Relaxed structures: NbMo3

Superlattices of NbMo3 and NbW3 were built with (0001) interfaces. Each has n planes of Mo and then n of W, and n was varied. Indices refer to the conventional cell of the ordered crystal (R-3m). On the cubic axes of the simpler crystal in which Mo and Nb aren't told apart, (0001) is of the type {111}. Each stands free: its atoms and lattice relaxed, so the two kinds of layer share one in-plane lattice. The two pure crystals are given unstrained, in the same structure.

NbMo3 (R-3m), relaxed in LDA (SIESTA):
{"group": "R-3m", "cell": {"a": 8.903, "c": 2.727}, "sites": [["Mo", "9e", 0, 0.5, 0], ["Nb", "3a", 0, 0, 0]]}

Nb2Mo3W3 (R-3m), 1 + 1 superlattice, relaxed in PBEsol (Quantum ESPRESSO):
{"group": "R-3m", "cell": {"a": 8.958, "c": 5.483}, "sites": [["Mo", "9d", 0, 0.5, 0.5], ["Nb", "3a", 0, 0, 0], ["Nb", "3b", 0, 0, 0.5], ["W", "9e", 0, 0.5, 0]]}

Nb2Mo3W3 (R-3m), 1 + 1 superlattice, relaxed in LDA (SIESTA):
{"group": "R-3m", "cell": {"a": 8.923, "c": 5.46}, "sites": [["Mo", "9d", 0, 0.5, 0.5], ["Nb", "3a", 0, 0, 0], ["Nb", "3b", 0, 0, 0.5], ["W", "9e", 0, 0.5, 0]]}

Nb2Mo3W3 (R-3m), 2 + 2 superlattice, relaxed in r2SCAN (VASP):
{"group": "R-3m", "cell": {"a": 9.03, "c": 11.054}, "sites": [["Mo", "18h", 0.0001, 0.5001, 0.8751], ["Nb", "6c", 0, 0, 0.1257], ["Nb", "6c", 0, 0, 0.3757], ["W", "18h", 0, 0.5, 0.6251]]}

Nb2Mo3W3 (R-3m), 2 + 2 superlattice, relaxed in PBEsol (Quantum ESPRESSO):
{"group": "R-3m", "cell": {"a": 8.959, "c": 10.974}, "sites": [["Mo", "18h", 0, 0.5, 0.8751], ["Nb", "6c", 0, 0, 0.1257], ["Nb", "6c", 0, 0, 0.3757], ["W", "18h", 0.0001, 0.5001, 0.3749]]}

Nb2Mo3W3 (R-3m), 2 + 2 superlattice, relaxed in LDA (SIESTA):
{"group": "R-3m", "cell": {"a": 8.924, "c": 10.924}, "sites": [["Mo", "18h", 0.0001, 0.5001, 0.875], ["Nb", "6c", 0, 0, 0.1255], ["Nb", "6c", 0, 0, 0.3756], ["W", "18h", 0, 0.5, 0.3749]]}

NbW3 (R-3m), relaxed in r2SCAN (VASP):
{"group": "R-3m", "cell": {"a": 9.054, "c": 2.764}, "sites": [["Nb", "3a", 0, 0, 0], ["W", "9e", 0, 0.5, 0]]}

NbW3 (R-3m), relaxed in PBEsol (Quantum ESPRESSO):
{"group": "R-3m", "cell": {"a": 8.99, "c": 2.747}, "sites": [["Nb", "3a", 0, 0, 0], ["W", "9e", 0, 0.5, 0]]}

NbW3 (R-3m), relaxed in LDA (SIESTA):
{"group": "R-3m", "cell": {"a": 8.942, "c": 2.734}, "sites": [["Nb", "3a", 0, 0, 0], ["W", "9e", 0, 0.5, 0]]}
